Orthorhombic Sc3AlB2N6 from first principles

Sc3AlB2N6 was derived from Ga3AlB2N6 (Amm2; itself made from BN by substitution) by replacing Ga by Sc.

How was it computed?
Structure relaxed by rev-vdW-DF2 in the program VASP. Also run on that structure: r2SCAN+rVV10 (VASP).

Computing times, on virtual CPUs of a shared server
Method | k-points | One run
rev-vdW-DF2 (VASP) | 8×8×4 | 2.3 min on 8 CPUs
r2SCAN+rVV10 (VASP) | 8×8×4 | 6.5 min on 4 CPUs
One run is the wall time to compute the 12-atom cell from scratch, at fixed geometry with those k-points, plus any analysis of its bands, orbitals and charges, which differs between methods.

The cell's proportions changed by 38% as it relaxed. A machine-learned potential finds that this structure, once disturbed, distorts and gains at least 480 meV per atom.

Where are the atoms?
The crystal is orthorhombic (Amm2). Its primitive cell in POSCAR format:
Sc3AlB2N6
1.0
0 2.8972 0
0 -1.4486 -8.8321
-5.3776 0 0
B N Al Sc
2 6 1 3
Direct
0.9645 0.9291 0.5
0.3605 0.7209 0
0.4387 0.8775 0
0.8849 0.7698 0.5
0.82 0.6401 0
0.2164 0.4328 0.5
0.1293 0.2587 0
0.5104 0.0208 0.5
0.3233 0.6467 0.5
0.0115 0.0229 0
0.6335 0.267 0.5
0.7069 0.4137 0

Sc has 3 N at 1.94 to 2.17 Å; Al has 3 N at 1.81 to 1.89 Å; B has 3 N at 1.38 to 1.66 Å.

What does the calculation predict?
Band gap (eV): rev-vdW-DF2 gives 0.45, r2SCAN+rVV10 gives 0.75
Formation energy (eV/atom): rev-vdW-DF2 gives −0.826
Volume per atom (Å³): rev-vdW-DF2 gives 11.47
Harmonic-mean electron mass (m_e): rev-vdW-DF2 gives 0.412

In rev-vdW-DF2 the gap is indirect; the valence edge is mainly N p.